Relaxed structures: Nb3TaO8

Biaxial strain was applied to Nb3TaO8 in the (100) plane. Positive strain is tensile. Indices refer to the conventional cell of the ordered crystal (C222). On the tetragonal axes of the simpler crystal in which Ta and Nb aren't told apart, (100) is of the type {110}. The atoms and the rest of the lattice relaxed, so that the only stress is the imposed one.

Nb3TaO8 (C222), unstable to distortion according to a learned potential, relaxed in r2SCAN (VASP):
{"group": "C222", "cell": {"a": 5.692, "b": 8.832, "c": 5.71}, "sites": [["Nb", "2a", 0, 0, 0], ["Nb", "4k", 0.25, 0.25, 0.234], ["O", "4g", 0, 0.2524, 0], ["O", "4h", 0, 0.269, 0.5], ["O", "8l", 0.2469, 0.492, 0.2555], ["Ta", "2c", 0, 0.5, 0.5]]}

Nb3TaO8 (C222), -2% biaxial strain in the (100) plane, relaxed in r2SCAN (VASP):
{"group": "C222", "cell": {"a": 5.778, "b": 8.655, "c": 5.596}, "sites": [["Nb", "2a", 0, 0, 0], ["Nb", "4k", 0.25, 0.25, 0.2345], ["O", "4g", 0, 0.2542, 0], ["O", "4h", 0, 0.2646, 0.5], ["O", "8l", 0.2469, 0.4953, 0.2547], ["Ta", "2c", 0, 0.5, 0.5]]}

Nb3TaO8 (C222), -2% biaxial strain in the (100) plane, relaxed in PBEsol (VASP):
{"group": "C222", "cell": {"a": 5.76, "b": 8.556, "c": 5.567}, "sites": [["Nb", "2a", 0, 0, 0], ["Nb", "4k", 0.25, 0.25, 0.2385], ["O", "4g", 0, 0.2537, 0], ["O", "4h", 0, 0.2599, 0.5], ["O", "8l", 0.2482, 0.4976, 0.2533], ["Ta", "2c", 0, 0.5, 0.5]]}

Nb3TaO8 (C222), -1% biaxial strain in the (100) plane, relaxed in r2SCAN (VASP):
{"group": "C222", "cell": {"a": 5.734, "b": 8.744, "c": 5.653}, "sites": [["Nb", "2a", 0, 0, 0], ["Nb", "4k", 0.25, 0.25, 0.2343], ["O", "4g", 0, 0.2533, 0], ["O", "4h", 0, 0.2668, 0.5], ["O", "8l", 0.2469, 0.4937, 0.2551], ["Ta", "2c", 0, 0.5, 0.5]]}

Nb3TaO8 (C222), -1% biaxial strain in the (100) plane, relaxed in PBEsol (VASP):
{"group": "C222", "cell": {"a": 5.716, "b": 8.643, "c": 5.623}, "sites": [["Nb", "2a", 0, 0, 0], ["Nb", "4k", 0.25, 0.25, 0.2381], ["O", "4g", 0, 0.2527, 0], ["O", "4h", 0, 0.262, 0.5], ["O", "8l", 0.2482, 0.496, 0.2536], ["Ta", "2c", 0, 0.5, 0.5]]}

Nb3TaO8 (C222), +1% biaxial strain in the (100) plane, relaxed in r2SCAN (VASP):
{"group": "C222", "cell": {"a": 5.651, "b": 8.92, "c": 5.767}, "sites": [["Nb", "2a", 0, 0, 0], ["Nb", "4k", 0.25, 0.25, 0.2336], ["O", "4g", 0, 0.2515, 0], ["O", "4h", 0, 0.2714, 0.5], ["O", "8l", 0.2469, 0.4902, 0.2559], ["Ta", "2c", 0, 0.5, 0.5]]}

Nb3TaO8 (C222), +1% biaxial strain in the (100) plane, relaxed in PBEsol (VASP):
{"group": "C222", "cell": {"a": 5.63, "b": 8.818, "c": 5.737}, "sites": [["Nb", "2a", 0, 0, 0], ["Nb", "4k", 0.25, 0.25, 0.2375], ["O", "4g", 0, 0.2508, 0], ["O", "4h", 0, 0.2665, 0.5], ["O", "8l", 0.2481, 0.4928, 0.2544], ["Ta", "2c", 0, 0.5, 0.5]]}

Nb3TaO8 (C222), +2% biaxial strain in the (100) plane, relaxed in r2SCAN (VASP):
{"group": "C222", "cell": {"a": 5.611, "b": 9.009, "c": 5.824}, "sites": [["Nb", "2a", 0, 0, 0], ["Nb", "4k", 0.25, 0.25, 0.2332], ["O", "4g", 0, 0.2506, 0], ["O", "4h", 0, 0.2738, 0.5], ["O", "8l", 0.2469, 0.4883, 0.2564], ["Ta", "2c", 0, 0.5, 0.5]]}

Nb3TaO8 (C222), +2% biaxial strain in the (100) plane, relaxed in PBEsol (VASP):
{"group": "C222", "cell": {"a": 5.589, "b": 8.905, "c": 5.794}, "sites": [["Nb", "2a", 0, 0, 0], ["Nb", "4k", 0.25, 0.25, 0.2369], ["O", "4g", 0, 0.2499, 0], ["O", "4h", 0, 0.2689, 0.5], ["O", "8l", 0.2481, 0.491, 0.2548], ["Ta", "2c", 0, 0.5, 0.5]]}

Nb3TaO8 (C222), +2% biaxial strain in the (100) plane, other dimensions held, relaxed in r2SCAN (VASP):
{"group": "C222", "cell": {"a": 5.692, "b": 9.009, "c": 5.824}, "sites": [["Nb", "2a", 0, 0, 0], ["Nb", "4k", 0.25, 0.25, 0.2312], ["O", "4g", 0, 0.2504, 0], ["O", "4h", 0, 0.2749, 0.5], ["O", "8l", 0.2461, 0.4874, 0.2566], ["Ta", "2c", 0, 0.5, 0.5]]}

Nb3TaO8 (C222), +2% biaxial strain in the (100) plane, other dimensions held, relaxed in PBEsol (VASP):
{"group": "C222", "cell": {"a": 5.672, "b": 8.905, "c": 5.794}, "sites": [["Nb", "2a", 0, 0, 0], ["Nb", "4k", 0.25, 0.25, 0.235], ["O", "4g", 0, 0.2498, 0], ["O", "4h", 0, 0.2701, 0.5], ["O", "8l", 0.2475, 0.4901, 0.2551], ["Ta", "2c", 0, 0.5, 0.5]]}
